Relaxed structures: Si4GeSn3

The amount of Al in Si4GeSn3 was varied, by putting it in place of one Si atom (site 3 of 4) in cells of 32 and 8 atoms. In each cell the atoms and the lattice relaxed.

Si4GeSn3 (R3m), relaxed in PBEsol (VASP):
{"group": "R3m", "cell": {"a": 4.163, "c": 40.828}, "sites": [["Ge", "3a", 0, 0, 0.8751], ["Si", "3a", 0, 0, 0.191], ["Si", "3a", 0, 0, 0.4385], ["Si", "3a", 0, 0, 0.6862], ["Si", "3a", 0, 0, 0.934], ["Sn", "3a", 0, 0, 0.1273], ["Sn", "3a", 0, 0, 0.375], ["Sn", "3a", 0, 0, 0.6228]]}

Si4GeSn3 (R3m), relaxed in LDA (CP2K):
{"group": "R3m", "cell": {"a": 4.111, "c": 40.301}, "sites": [["Ge", "3a", 0, 0, 0.8752], ["Si", "3a", 0, 0, 0.1907], ["Si", "3a", 0, 0, 0.4384], ["Si", "3a", 0, 0, 0.6863], ["Si", "3a", 0, 0, 0.9343], ["Sn", "3a", 0, 0, 0.1271], ["Sn", "3a", 0, 0, 0.375], ["Sn", "3a", 0, 0, 0.6229]]}

Al substituting for Si (site 3 of 4) in Si4GeSn3 (R3m), 6.25% Al, relaxed in PBEsol (VASP):
{"group": "R3m", "cell": {"a": 8.314, "c": 41.144}, "sites": [["Al", "3a", 0, 0, 0.063], ["Ge", "3a", 0, 0, 0.6241], ["Ge", "9b", 0.0002, 0.5001, 0.6247], ["Si", "3a", 0, 0, 0.3092], ["Si", "3a", 0, 0, 0.5662], ["Si", "3a", 0, 0, 0.8139], ["Si", "9b", 0.0024, 0.5012, 0.3088], ["Si", "9b", 0.1668, 0.3335, 0.8994], ["Si", "9b", 0.1669, 0.3338, 0.1478], ["Si", "9b", 0.1679, 0.3358, 0.3948], ["Sn", "3a", 0, 0, 0.1263], ["Sn", "3a", 0, 0, 0.3727], ["Sn", "3a", 0, 0, 0.877], ["Sn", "9b", 0.0004, 0.5002, 0.1247], ["Sn", "9b", 0.0008, 0.5004, 0.3717], ["Sn", "9b", 0.1674, 0.3348, 0.2106]]}

Al substituting for Si (site 3 of 4) in Si4GeSn3 (R3m), 6.25% Al, relaxed in LDA (CP2K):
{"group": "R3m", "cell": {"a": 8.212, "c": 40.614}, "sites": [["Al", "3a", 0, 0, 0.0629], ["Ge", "3a", 0, 0, 0.624], ["Ge", "9b", 0.0002, 0.5001, 0.6246], ["Si", "3a", 0, 0, 0.3094], ["Si", "3a", 0, 0, 0.566], ["Si", "3a", 0, 0, 0.8138], ["Si", "9b", 0.0025, 0.5013, 0.309], ["Si", "9b", 0.1668, 0.3335, 0.1477], ["Si", "9b", 0.1668, 0.3336, 0.8992], ["Si", "9b", 0.1678, 0.3356, 0.3949], ["Sn", "3a", 0, 0, 0.1262], ["Sn", "3a", 0, 0, 0.3729], ["Sn", "3a", 0, 0, 0.877], ["Sn", "9b", 0.0005, 0.5002, 0.1248], ["Sn", "9b", 0.0007, 0.5004, 0.3718], ["Sn", "9b", 0.1674, 0.3347, 0.2105]]}

Al substituting for Si (site 3 of 4) in Si4GeSn3 (R3m), 25% Al, relaxed in PBEsol (VASP):
8
Lattice="-4.1219 0 0 2.061 -3.5697 0 2.061 1.1899 14.1325" pbc="T T T"
Si 0 -2.38 0.712
Sn -2.061 -1.19 1.684
Al -2.061 -1.19 4.351
Sn 0 0 5.589
Si 0 0 8.166
Ge 0 -2.38 8.914
Si 0 -2.38 11.315
Sn 2.061 -1.19 12.265

Al substituting for Si (site 3 of 4) in Si4GeSn3 (R3m), 25% Al, relaxed in LDA (CP2K):
8
Lattice="-4.0773 0 0 2.0387 -3.5311 0 2.0387 1.177 13.929" pbc="T T T"
Si 0 -2.354 0.708
Sn -2.039 -1.177 1.656
Al -2.039 -1.177 4.287
Sn 0 0 5.5
Si 0 0 8.043
Ge 0 -2.354 8.789
Si 0 -2.354 11.164
Sn 2.039 -1.177 12.088
